Crystal record: YNbO4 (P21/c)

YNbO4 was modelled from AlNbO4 (P21/c; itself made from SnO2 by substitution) by replacing Al by In, then replacing In by Y.

GPAW relaxed the cell in PBE, with GPAW's PBE PAW data sets, plane waves to 800 eV, Gaussian smearing of 0.1 eV. That geometry also served for r2SCAN (VASP). A copy was also relaxed with the machine-learned potential PET-OMat-S.

Computing times, on virtual CPUs of a shared server
Method | k-points | One run
PBE (GPAW) | 7×7×7 | 5.3 min on 8 CPUs
r2SCAN (VASP) | 7×7×7 | not given
PET-OMat-S | n/a | under 1 s on 1 CPU
One run is the wall time to compute the 12-atom cell from scratch, at fixed geometry with those k-points, plus any analysis of its bands, orbitals and charges, which differs between methods.

An atom moved by 0.9 Å as the cell relaxed, so its bonds may not be those that it was built with. The cell's proportions changed by 30% as it relaxed. A machine-learned potential finds that this structure, once disturbed, distorts and gains at least 8 meV per atom.

Property | Method and value
Band gap (eV) | PBE gives 2.18, r2SCAN gives 2.56
Formation energy (eV/atom) | PBE gives −3.107
Volume per atom (Å³) | PBE gives 13.26, PET-OMat-S gives 13.54
Bulk modulus (GPa) | PET-OMat-S gives 168

In PBE the gap is direct; the valence edge is mainly O p; the conduction edge is mainly Nb d.

A sample of this composition has been made, with a cell that fits C2/c (quoted by Mindat.org (n.d.)).

At 0 K, PET-OMat-S finds it unstable, with imaginary vibration at the zone centre (down to 154i cm⁻¹).

The crystal is monoclinic (P21/c). Its primitive cell in extended XYZ format, in Å:
12
Lattice="5.7689 0 1.0574 0 4.9909 0 1.0512 0 5.7203" pbc="T T T"
O 2.789 0.801 5.38
O 0.899 3.56 1.183
O 5.396 1.064 2.735
O 4.556 3.296 4.258
O 2.264 1.695 2.52
O 1.424 3.927 4.043
O 5.921 1.431 5.595
O 4.031 4.19 1.397
Y 2.884 2.495 0.529
Y 3.41 0 3.389
Nb 0.526 2.495 2.86
Nb 0 0 0